Relaxed structures: Hf2TiTe6

Sheets with different numbers of layers were taken from layered Hf2TiTe6, stacked as in the bulk. Each sheet stands free in vacuum, and its atoms and in-plane lattice relaxed.

Hf2TiTe6 (C2/m), relaxed in rVV10:
{"group": "C2/m", "cell": {"a": 17.915, "b": 3.939, "c": 8.317, "beta": 107.37}, "sites": [["Hf", "4i", 0.1651, 0.5, 0.3309], ["Te", "4i", 0.0033, 0.5, 0.7573], ["Te", "4i", 0.1642, 0, 0.5883], ["Te", "4i", 0.1649, 0, 0.0747], ["Ti", "2a", 0, 0, 0]]}

A sheet of Hf2TiTe6 (C2/m), 1 layer, relaxed in r2SCAN+D3(BJ):
9
Lattice="10.3522 -0.0024 0 -0.739 3.8435 0 0 0 16.6097" pbc="T T F"
Te 4.443 0.854 6.532
Te 0.674 2.122 6.607
Te 7.457 3.426 6.573
Ti 0 0 8.305
Hf 6.683 1.285 8.316
Hf 2.93 2.556 8.294
Te 2.156 0.415 10.037
Te 8.939 1.719 10.003
Te 5.17 2.987 10.077

A sheet of Hf2TiTe6 (C2/m), 1 layer, relaxed in rVV10:
9
Lattice="10.4334 -0.0001 0 -0.7439 3.8692 0 0 0 16.6097" pbc="T T F"
Te 4.479 0.861 6.499
Te 7.518 3.452 6.539
Te 0.679 2.137 6.574
Ti 0 0 8.305
Hf 6.739 1.296 8.317
Hf 2.951 2.573 8.293
Te 9.011 1.732 10.036
Te 2.171 0.417 10.071
Te 5.21 3.008 10.11

A sheet of Hf2TiTe6 (C2/m), 2 layers, relaxed in r2SCAN+D3(BJ):
18
Lattice="10.3363 -0.0022 0 -0.7378 3.8373 0 0 0 23.5511" pbc="T T F"
Te 4.43 0.852 6.523
Te 0.666 2.118 6.608
Te 7.447 3.421 6.567
Hf 6.668 1.282 8.306
Hf 2.922 2.551 8.29
Ti 9.595 3.834 8.315
Te 2.154 0.414 10.037
Te 8.915 1.714 10.005
Te 5.161 2.982 10.069
Te 6.562 1.262 13.546
Te 2.987 2.564 13.514
Te 9.578 3.831 13.482
Hf 8.81 1.694 15.245
Ti 5.144 2.979 15.237
Hf 2.219 0.427 15.261
Te 4.475 0.86 16.943
Te 0.711 2.126 17.028
Te 7.292 3.392 16.984

A sheet of Hf2TiTe6 (C2/m), 2 layers, relaxed in rVV10:
18
Lattice="10.4291 -0.0001 0 -0.7436 3.8677 0 0 0 23.5511" pbc="T T F"
Te 4.472 0.86 6.484
Te 7.519 3.451 6.527
Te 0.672 2.134 6.57
Ti 10.428 0 8.312
Hf 6.732 1.294 8.299
Hf 2.948 2.572 8.282
Te 8.996 1.73 10.034
Te 2.173 0.418 10.066
Te 5.209 3.007 10.096
Te 6.62 1.273 13.517
Te 3.014 2.585 13.485
Te 9.664 3.863 13.455
Ti 5.189 3.003 15.24
Hf 2.24 0.431 15.269
Hf 8.885 1.708 15.252
Te 4.516 0.868 16.981
Te 7.354 3.419 17.024
Te 0.716 2.143 17.067
